Relaxed structures: CuGaS2

Biaxial strain was applied to CuGaS2 in the (0001) plane. Positive strain is tensile. The atoms and the rest of the lattice relaxed, so that the only stress is the imposed one.

CuGaS2 (P3m1), relaxed in PBE (GPAW):
{"group": "P3m1", "cell": {"a": 3.817, "c": 6.255}, "sites": [["Cu", "1a", 0, 0, 0.9828], ["Ga", "1b", "1/3", "2/3", 0.5246], ["S", "1a", 0, 0, 0.3602], ["S", "1b", "1/3", "2/3", 0.8841]]}

CuGaS2 (P3m1), -1.5% biaxial strain in the (0001) plane, relaxed in PBE (GPAW):
{"group": "P3m1", "cell": {"a": 3.759, "c": 6.309}, "sites": [["Cu", "1a", 0, 0, 0.9876], ["Ga", "1b", "1/3", "2/3", 0.5255], ["S", "1a", 0, 0, 0.3578], ["S", "1b", "1/3", "2/3", 0.8808]]}

CuGaS2 (P3m1), -3% biaxial strain in the (0001) plane, relaxed in PBE (GPAW):
{"group": "P3m1", "cell": {"a": 3.702, "c": 6.368}, "sites": [["Cu", "1a", 0, 0, 0.9927], ["Ga", "1b", "1/3", "2/3", 0.5263], ["S", "1a", 0, 0, 0.3554], ["S", "1b", "1/3", "2/3", 0.8772]]}

CuGaS2 (P3m1), -4.5% biaxial strain in the (0001) plane, relaxed in PBE (GPAW):
{"group": "P3m1", "cell": {"a": 3.645, "c": 6.433}, "sites": [["Cu", "1a", 0, 0, 0.998], ["Ga", "1b", "1/3", "2/3", 0.527], ["S", "1a", 0, 0, 0.3533], ["S", "1b", "1/3", "2/3", 0.8735]]}

CuGaS2 (P3m1), -4.5% biaxial strain in the (0001) plane, other dimensions held, relaxed in PBE (GPAW):
{"group": "P3m1", "cell": {"a": 3.645, "c": 6.255}, "sites": [["Cu", "1a", 0, 0, 0.9944], ["Ga", "1b", "1/3", "2/3", 0.5255], ["S", "1a", 0, 0, 0.3536], ["S", "1b", "1/3", "2/3", 0.8782]]}
